Relaxed structures: BeGeAs2

In BeGeAs2, one Ge atom in 7 was replaced by Si or Ga. All runs used one cell of 28 atoms, in which the atoms and the lattice relaxed.

Si substituting for Ge in BeGeAs2 (R3m), 1 in 7, relaxed in PBEsol (VASP):
{"group": "R3", "cell": {"a": 10.093, "c": 18.593}, "sites": [["As", "3a", 0, 0, 0.3137], ["As", "3a", 0, 0, 0.797], ["As", "9b", 0.0462, 0.8136, 0.9793], ["As", "9b", 0.0473, 0.8092, 0.4587], ["As", "9b", 0.1426, 0.4286, 0.7926], ["As", "9b", 0.1441, 0.4287, 0.314], ["Be", "3a", 0, 0, 0.4367], ["Be", "9b", 0.0472, 0.8097, 0.1029], ["Be", "9b", 0.1434, 0.4291, 0.4376], ["Ge", "9b", 0.049, 0.81, 0.5873], ["Ge", "9b", 0.1422, 0.4276, 0.9211], ["Si", "3a", 0, 0, 0.9218]]}

Ga substituting for Ge in BeGeAs2 (R3m), 1 in 7, relaxed in PBEsol (VASP):
{"group": "R3", "cell": {"a": 10.089, "c": 18.702}, "sites": [["As", "3a", 0, 0, 0.0777], ["As", "3a", 0, 0, 0.599], ["As", "9b", 0.0477, 0.811, 0.2657], ["As", "9b", 0.0481, 0.8099, 0.747], ["As", "9b", 0.1412, 0.4276, 0.5994], ["As", "9b", 0.1436, 0.429, 0.0789], ["Be", "3a", 0, 0, 0.7219], ["Be", "9b", 0.0485, 0.8085, 0.3875], ["Be", "9b", 0.1434, 0.4296, 0.7215], ["Ga", "3a", 0, 0, 0.2049], ["Ge", "9b", 0.0469, 0.8077, 0.875], ["Ge", "9b", 0.144, 0.4277, 0.2071]]}
